Relaxed structures: Ti3MoN2

Films of Ti3MoN2 with (010) faces were cut to different thicknesses. Each has the bulk's composition, and bare surfaces. Indices refer to the conventional cell of the ordered crystal (Imm2). On the tetragonal axes of the simpler crystal in which Ti and Mo aren't told apart, (010) is of the type {100}. The in-plane lattice was held at the bulk's, and all atoms relaxed.

The (010) surface of Ti3MoN2 (Imm2), 6.2 Å film, relaxed in PBEsol (VASP):
18
Lattice="4.1322 0 0 0 8.5355 0 0 0 17.1471" pbc="T T F"
N 0 2.08 6.38
N 2.066 4.29 6.428
Ti 0 0.151 6.61
Ti 2.066 2.279 6.577
Ti 2.066 6.254 6.593
Mo 0 4.105 6.774
N 0 0.05 8.574
Ti 0 2.089 8.574
Ti 2.066 4.338 8.574
N 2.066 6.37 8.574
Ti 0 6.514 8.574
Mo 2.066 8.472 8.574
Mo 0 4.105 10.373
Ti 0 0.151 10.537
Ti 2.066 2.279 10.57
Ti 2.066 6.254 10.554
N 2.066 4.29 10.719
N 0 2.08 10.768
